Relaxed structures: Hg2SeTe

A uniaxial stress strained Hg2SeTe along [11-20]. Positive strain is tensile. The atoms and the rest of the lattice relaxed, so that the only stress is the imposed one.

Hg2SeTe (P3m1), +1% uniaxial strain along [11-20], relaxed in PBEsol:
{"group": "Cm", "cell": {"a": 7.7, "b": 4.514, "c": 7.307, "beta": 90.07}, "sites": [["Hg", "2a", 0.1678, 0.5, 0.9867], ["Hg", "2a", 0.4994, 0.5, 0.5142], ["Se", "2a", 0.0027, 0, 0.8778], ["Te", "2a", 0.1634, 0.5, 0.3731]]}

Hg2SeTe (P3m1), +2% uniaxial strain along [11-20], relaxed in PBEsol:
{"group": "Cm", "cell": {"a": 7.657, "b": 4.559, "c": 7.292, "beta": 90.19}, "sites": [["Hg", "2a", 0.1709, 0.5, 0.9864], ["Hg", "2a", 0.4971, 0.5, 0.5137], ["Se", "2a", 0.0068, 0, 0.8782], ["Te", "2a", 0.1586, 0.5, 0.3735]]}

Hg2SeTe (P3m1), +3% uniaxial strain along [11-20], relaxed in PBEsol:
{"group": "Cm", "cell": {"a": 7.615, "b": 4.604, "c": 7.276, "beta": 90.31}, "sites": [["Hg", "2a", 0.1735, 0.5, 0.9861], ["Hg", "2a", 0.4951, 0.5, 0.5133], ["Se", "2a", 0.0106, 0, 0.8785], ["Te", "2a", 0.1542, 0.5, 0.3738]]}

Hg2SeTe (P3m1), +3% uniaxial strain along [11-20], other dimensions held, relaxed in PBEsol:
{"group": "Cm", "cell": {"a": 7.741, "b": 4.604, "c": 7.321, "beta": 90.0}, "sites": [["Hg", "2a", 0.17, 0.5, 0.9862], ["Hg", "2a", 0.4976, 0.5, 0.5127], ["Se", "2a", 0.0058, 0, 0.8782], ["Te", "2a", 0.1599, 0.5, 0.3746]]}
